Tm6Ni7Ga16 (Fm-3m)

The starting structure is that of Zr6Rh7Ga16 (Fm-3m), with Zr replaced by Tm, and Rh replaced by Ni.

Method
VASP relaxed the atoms and the lattice in PBE, with PBE PAW potentials (Ni_pv, Ga_d, Tm_3), a 520 eV cutoff, Gaussian smearing of 0.1 eV and 4×4×4 k-points along the computed cell's own vectors. The spins are collinear and spin–orbit coupling is left out, so no moment has an orbital part. An atom's moment is the part within a sphere round it, so the atoms' moments needn't add up to the cell's.

Computing times, on virtual CPUs of a shared Intel Xeon server
Method | k-points | Work | Runs | Total CPU time
PBE (VASP) | 4×4×4 | 1 cell of 29 atoms, relaxed | 4 | 7.5 h
A total includes any relaxation, mostly from another method's geometry, and further runs for band edges, spin states, other properties or references, whose cells and meshes can differ.

The 4f electrons of Tm are frozen in the core, as in Tm³⁺, so no computed moment includes theirs. By Hund's rules the free ion has 7 μB, from spin and orbit together, and a crystal's field can lower that. The PBE formation energy is against the pure elements, each relaxed by the same method, and has no fitted corrections. In a test on known compounds, such values lay typically 0.05 eV per atom from measured enthalpies, and over 0.18 in one case of ten. It doesn't show whether the crystal is stable against other compounds.

Structure
The crystal is cubic, Fm-3m (No. 225), with a = 12.382 Å. These and the sites are of the conventional cell, and the computed one has 29 atoms.

Element | Site | Position | Spin moment in PBE, without the 4f electrons of Tm (μB)
Ni | 4a | 0, 0, 0 | 0.00
Ni | 24d | 0, 1/4, 1/4 | 0.00
Ga | 32f | 0.1215, 0.1215, 0.1215 | 0.00
Ga | 32f | 0.1640, 0.1640, 0.3360 | 0.00
Tm | 24e | 0, 0, 0.2945 | 0.00

Results
Net spin moment of the 29-atom cell, without the 4f electrons of Tm: PBE gives 0.00 μB
Formation energy: PBE gives −0.513 eV/atom
Volume: PBE gives 16.37 Å³ per atom

In PBE the state given has no atom with a moment of 0.1 μB or more, and no gap or one of under 0.1 eV. Its spins started with sizes of 1.5 μB on Ni. The crystal was first relaxed from a start with parallel spins, and two other patterns of signs were then tried at that geometry. Both ended with much the same moments as the first. An order that wasn't tried may lie lower. The relaxation kept the symmetry of the atoms and their starting spins. Any distortions of under 0.02 Å were then averaged out.